Relaxed structures: WMoSe3S

The amount of Bi in WMoSe3S was varied, by putting it in place of one S atom in cells of 54 and 24 atoms. In each cell the atoms and the lattice relaxed.

Bi substituting for S in WMoSe3S (P3m1), 25% Bi, relaxed in PBE+D3(BJ):
{"group": "P3m1", "cell": {"a": 6.526, "c": 12.883}, "sites": [["Bi", "1a", 0, 0, 0.9107], ["Mo", "1c", "2/3", "1/3", 0.7494], ["Mo", "3d", 0.169, 0.3381, 0.7475], ["S", "3d", 0.5004, 0.0008, 0.8655], ["Se", "1a", 0, 0, 0.6213], ["Se", "1c", "2/3", "1/3", 0.12], ["Se", "1c", "2/3", "1/3", 0.3845], ["Se", "3d", 0.1663, 0.3326, 0.3837], ["Se", "3d", 0.168, 0.336, 0.1217], ["Se", "3d", 0.501, 0.002, 0.6163], ["W", "1a", 0, 0, 0.2518], ["W", "3d", 0.5008, 0.0015, 0.2528]]}
